Relaxed structures: CuInS2

In CuInS2, every S atom was replaced by Se or Te. Each began in the structure of CuInS2, and the atoms and the lattice relaxed within its symmetry.

CuInS2 (R3m), relaxed in LDA (GPAW):
{"group": "R3m", "cell": {"a": 3.842, "c": 18.859}, "sites": [["Cu", "3a", 0, 0, 0.0013], ["In", "3a", 0, 0, 0.5192], ["S", "3a", 0, 0, 0.1238], ["S", "3a", 0, 0, 0.6454]]}

CuInSe2 (R3m), relaxed in LDA (GPAW):
{"group": "R3m", "cell": {"a": 4.03, "c": 19.774}, "sites": [["Cu", "3a", 0, 0, 0.0001], ["In", "3a", 0, 0, 0.5195], ["Se", "3a", 0, 0, 0.1237], ["Se", "3a", 0, 0, 0.6464]]}

CuInTe2 (R3m), relaxed in PBEsol (VASP):
{"group": "R3m", "cell": {"a": 4.354, "c": 21.555}, "sites": [["Cu", "3a", 0, 0, 0.0011], ["In", "3a", 0, 0, 0.5193], ["Te", "3a", 0, 0, 0.1228], ["Te", "3a", 0, 0, 0.6465]]}

CuInTe2 (R3m), relaxed in LDA (GPAW):
{"group": "R3m", "cell": {"a": 4.292, "c": 21.281}, "sites": [["Cu", "3a", 0, 0, 0.9985], ["In", "3a", 0, 0, 0.4809], ["Te", "3a", 0, 0, 0.3536], ["Te", "3a", 0, 0, 0.8774]]}

CuInSe2 (R3m), held on the lattice of CuInS2, relaxed in PBEsol (VASP):
{"group": "R3m", "cell": {"a": 3.886, "c": 19.051}, "sites": [["Cu", "3a", 0, 0, 0.004], ["In", "3a", 0, 0, 0.4788], ["Se", "3a", 0, 0, 0.3497], ["Se", "3a", 0, 0, 0.8778]]}

CuInSe2 (R3m), held on the lattice of CuInS2, relaxed in LDA (GPAW):
{"group": "R3m", "cell": {"a": 3.842, "c": 18.861}, "sites": [["Cu", "3a", 0, 0, 0.9968], ["In", "3a", 0, 0, 0.5209], ["Se", "3a", 0, 0, 0.1221], ["Se", "3a", 0, 0, 0.6499]]}
